Computed properties of ScNiMg (P-62m)

ScNiMg was built from ScNiAl (P-62m) by replacing Al by Mg.

Structure relaxed by r2SCAN in a DFT program. Also run on that structure: the hybrid HSE06. Relaxed separately: PBEsol.

Computing times, on virtual CPUs of a shared AMD EPYC server
Method | k-points | One run
r2SCAN | 6×6×10 | 68 s on 1 CPU
PBEsol | 6×6×10 | 49 s on 1 CPU
r2SCAN+rVV10 | 6×6×10 | 62 s on 1 CPU
HSE06 | 6×6×10 | 80 s on 8 CPUs
HSE12s | 6×6×10 | 78 s on 8 CPUs
PBEsol+DMFT (w2dynamics) | 10×6×6 | not given
One run is the wall time to compute the 9-atom cell from scratch, at fixed geometry with those k-points, plus any analysis of its bands, orbitals and charges, which differs between methods. DMFT's k-points and times are for primitive cells, which can have fewer atoms, and one run covers its bands and all the iterations of its loop.

The properties listed below are for a state with no moment on Ni. The resistivity is only the part that phonons cause in a perfect, ordered crystal, by the Boltzmann equation with harmonic phonons and no thermal expansion. In tests, half of 74 compounds measured 1.1 to 2 times r2SCAN's value, or 1.2 to 2.1 times PBEsol's, in part from their defects. A quarter measured more, carbides often several times as much, and a few about a third less than was computed. With a mean free path under about 3 nm a real metal's resistivity begins to saturate. That is left out, and may be why PBEsol puts titanium's and vanadium's about 25% high. Vanadium's is 60% high in r2SCAN, which makes its coupling too strong. The mean over directions is the inverse of the mean conductivity, and is near a polycrystal's value. HSE06 tends to make a metal's bands too wide and its moments too large, so a GGA is often nearer to measurement. The density of states is a broadened average over interpolated bands, and can be 20% or more from the value at the Fermi level itself.

Hexagonal, P-62m (No. 189), with a = 7.002 Å, c = 3.711 Å
Mg 3g (0, 0.7494, 1/2)
Sc 3f (0, 0.4104, 0)
Ni 1a (0, 0, 0), 2d (1/3, 2/3, 1/2)

Formation energy (eV/atom): r2SCAN gives −0.240, PBEsol gives −0.248
Volume per atom (Å³): r2SCAN gives 17.51, PBEsol gives 17.14
Resistivity from phonons at 300 K (mean over directions), in μΩ cm: r2SCAN gives 78.0, PBEsol gives 83.0
Bulk modulus (GPa): PBEsol gives 84
Density of states at E_F (states/eV per atom): r2SCAN gives 0.82, HSE06 gives 0.63, PBEsol gives 0.89
Shear modulus (GPa): PBEsol gives 16

It has no band gap in r2SCAN. It has none in HSE06 or HSE12s either. Dynamical mean-field theory (PBEsol+DMFT in w2dynamics; U = 8.5 eV and J = 0.93 eV on Ni d) describes the paramagnet at 600 K. Such results depend on U and J. The paramagnet is a Fermi liquid. It has a mass enhancement of 1.1 and no large unscreened d moment.

At 0 K, r2SCAN finds no imaginary vibration in a supercell of 144 atoms.